PtPd2Au (C2/m)

The starting structure is a calculated one from the Alexandria database (agm001931126).

We optimised the atoms and lattice with plane-wave r2SCAN in our DFT code, keeping the symmetry. We then ran the hybrid HSE06 (our DFT code) on the result. For comparison we relaxed it with PBEsol (our DFT code) and the machine-learned potential PET-OMat-S.

Computing times, on virtual CPUs of a shared AMD EPYC server
Method | k-points | One run
r2SCAN (our DFT code) | 17×17×5 | 2 min on 1 CPU
r2SCAN (VASP) | 17×17×5 | not given
PBEsol (our DFT code) | 17×17×5 | 76 s on 1 CPU
MGGAC (VASP) | 17×17×5 | not given
HSE06 (our DFT code) | 16×16×5 | 2.4 min on 8 CPUs
PET-OMat-S | n/a | under 1 s on 1 CPU
One run is the wall time to compute the 4-atom cell from scratch, at fixed geometry with those k-points, plus any analysis of its bands, orbitals and charges, which differs between methods.

To within 0.02 Å, the relaxed crystal has the higher symmetry R-3m. In a test of crystals so near a higher symmetry, about one in twenty had stopped over 1 meV per atom short of its minimum. The Fermi velocity is from interpolated bands, which at times puts it 10 to 20% too low. HSE06 tends to make a metal's bands too wide and its moments too large, so a GGA is often nearer to measurement. The density of states is a broadened average over interpolated bands, and can be 20% or more from the value at the Fermi level itself.

Formation energy (eV/atom): r2SCAN gives −0.041, PBEsol gives −0.033, PET-OMat-S gives −0.048
Volume per atom (Å³): r2SCAN gives 15.60, PBEsol gives 15.23, PET-OMat-S gives 15.97
Bulk modulus (GPa): PBEsol gives 217, PET-OMat-S gives 175
Density of states at E_F (states/eV per atom): r2SCAN gives 1.36, HSE06 gives 0.89, PBEsol gives 1.48
Shear modulus (GPa): PBEsol gives 55, PET-OMat-S gives 41
Debye temperature from elasticity (K): PBEsol gives 248, PET-OMat-S gives 215
Highest phonon at Γ (cm⁻¹): PBEsol gives 210, PET-OMat-S gives 191
Mean Fermi velocity (10⁵ m/s): r2SCAN gives 3.1, HSE06 gives 4.1, PBEsol gives 3.0

It has no band gap in r2SCAN, and the states at the Fermi level are mainly Pd d and Pt d. It has none in HSE06 either.

At 0 K, PBEsol finds no imaginary vibration at the zone centre.

The crystal is monoclinic (C2/m). Its primitive cell in POSCAR format:
PtPd2Au
1.0
-1.3986 2.4224 0
-2.7973 -0.0001 0.0006
1.3969 0.8065 9.2103
Pd Pt Au
2 1 1
Direct
0.7485 0.5031 0.7543
0.2515 0.4969 0.2457
0 0 0
0.5 0 0.5